Magnetic moments of Ba3Fe4Ge16 (I4/mmm)

The starting structure is that of Ba3Rh4Ge16 (I4/mmm), with Rh replaced by Fe.

Method
VASP relaxed the atoms and the lattice in PBE, with PBE PAW potentials (Fe_pv, Ge_d, Ba_sv_GW), a 520 eV cutoff, Gaussian smearing of 0.1 eV and 4×4×4 k-points along the computed cell's own vectors. The spins are collinear and spin–orbit coupling is left out, so no moment has an orbital part. An atom's moment is the part within a sphere round it, so the atoms' moments needn't add up to the cell's. In a test, a search of spin orders like the one below ended with antiparallel spins for three in four known antiferromagnets, and with parallel ones for seven in eight ferromagnets.

Computing times, on virtual CPUs of a shared server
Method | k-points | Work | Runs | Total CPU time
PBE (VASP) | 4×4×4 | 1 cell of 23 atoms, relaxed | 4 | 7.6 h
A total includes any relaxation, mostly from another method's geometry, and further runs for band edges, spin states, other properties or references, whose cells and meshes can differ.

The PBE formation energy is against the pure elements, each relaxed by the same method, and has no fitted corrections. In a test on known compounds, such values lay typically 0.05 eV per atom from measured enthalpies, and over 0.18 in one case of ten. It doesn't show whether the crystal is stable against other compounds.

Structure
The crystal is tetragonal, I4/mmm (No. 139), with a = 6.445 Å, c = 22.425 Å. These and the sites are of the conventional cell, and the computed one has 23 atoms.

Element | Site | Position | Spin moment in PBE (μB)
Fe | 8g | 0, 1/2, 0.0887 | 0.42
Ge | 16m | 0.2450, 0.2450, 0.1220 | −0.01
Ge | 8j | 0.2107, 1/2, 0 | 0.00
Ge | 4e | 0, 0, 0.1968 | −0.01
Ge | 4e | 0, 0, 0.3085 | 0.00
Ba | 4d | 0, 1/2, 1/4 | 0.00
Ba | 2a | 0, 0, 0 | −0.01

Results
Property | Method and value
Net spin moment of the 23-atom cell | PBE gives 1.54 μB
Formation energy | PBE gives −0.179 eV/atom
Volume | PBE gives 20.25 Å³ per atom

In PBE the state given has parallel spins, and no gap or one of under 0.1 eV. Its spins started with sizes of 3 μB on Fe. The crystal was first relaxed from a start with parallel spins, and two other patterns of signs were then tried at that geometry. The first state is the one given. The nearest other had antiparallel spins that cancel, and lay 4 meV per atom of Fe above it. So small a difference leaves the true order open. The relaxation kept the symmetry of the atoms and their starting spins. Any distortions of under 0.02 Å were then averaged out.